Hf4Ni4TlInSb2 (I-4)

Hf4Ni4TlInSb2 was derived from Hf2Pt2InSb (I-42d) by replacing 50% of the In by Al in an ordered pattern, then replacing Al by Tl, then replacing Pt by Ni.

Structure relaxed by r2SCAN in the program VASP. Also run on that structure: the hybrid MN12-SX (VASP). Relaxed separately: PBEsol (VASP) and the machine-learned potential PET-OMat-S+D3(BJ).

Computing times, on virtual CPUs of a shared Intel Xeon server
Method | k-points | One run
r2SCAN (VASP) | 6×6×6 | 3.4 min on 16 CPUs
PBEsol (VASP) | 6×6×6 | 3.1 min on 4 CPUs
SCAN+rVV10 (VASP) | 6×6×6 | 10 min on 6 CPUs
r2SCAN+rVV10 (VASP) | 6×6×6 | 15 min on 6 CPUs
MN12-SX (VASP) | 3×3×3 | 14 min on 16 CPUs
HSE06 (VASP) | 3×3×3 | 9.1 min on 16 CPUs
PET-OMat-S+D3(BJ) | n/a | under 1 s on 1 CPU
One run is the wall time to compute the 12-atom cell from scratch, at fixed geometry with those k-points, plus any analysis of its bands, orbitals and charges, which differs between methods.

The properties listed below are for a state with no moment on Ni. Spin-orbit coupling is left out of the properties listed below, though the crystal holds Sb and Tl. MN12-SX is a screened hybrid meta-GGA of the Minnesota family, fitted to molecules and solids.

data_Hf4Ni4TlInSb2
_symmetry_space_group_name_H-M 'I-4'
_symmetry_Int_Tables_number 82
_cell_length_a 6.07
_cell_length_b 6.07
_cell_length_c 12.166
_cell_angle_alpha 90
_cell_angle_beta 90
_cell_angle_gamma 90
loop_
_atom_site_label
_atom_site_fract_x
_atom_site_fract_y
_atom_site_fract_z
Tl1 0 0.5 0.25
In1 0 0 0
Sb1 0.5 0 0.25
Sb2 0 0 0.5
Hf1 0 0.5 0.0047
Hf2 0 0 0.2453
Ni1 0.2529 0.2367 0.3761

At 0 K, PET-OMat-S+D3(BJ) finds no imaginary vibration at the zone centre.

Band gap (eV): r2SCAN gives 0.42, PBEsol gives 0.33, MN12-SX gives 0.54
Formation energy (eV/atom): r2SCAN gives −0.590, PBEsol gives −0.564, PET-OMat-S+D3(BJ) gives −0.525
Volume per atom (Å³): r2SCAN gives 18.68, PBEsol gives 18.36, PET-OMat-S+D3(BJ) gives 18.47
Bulk modulus (GPa): PET-OMat-S+D3(BJ) gives 135
Harmonic-mean hole mass (m_e): r2SCAN gives 0.52, PBEsol gives 0.55

In r2SCAN the gap is direct; the valence edge is mainly Hf d and Ni p; the conduction edge is mainly Ni d and Hf d.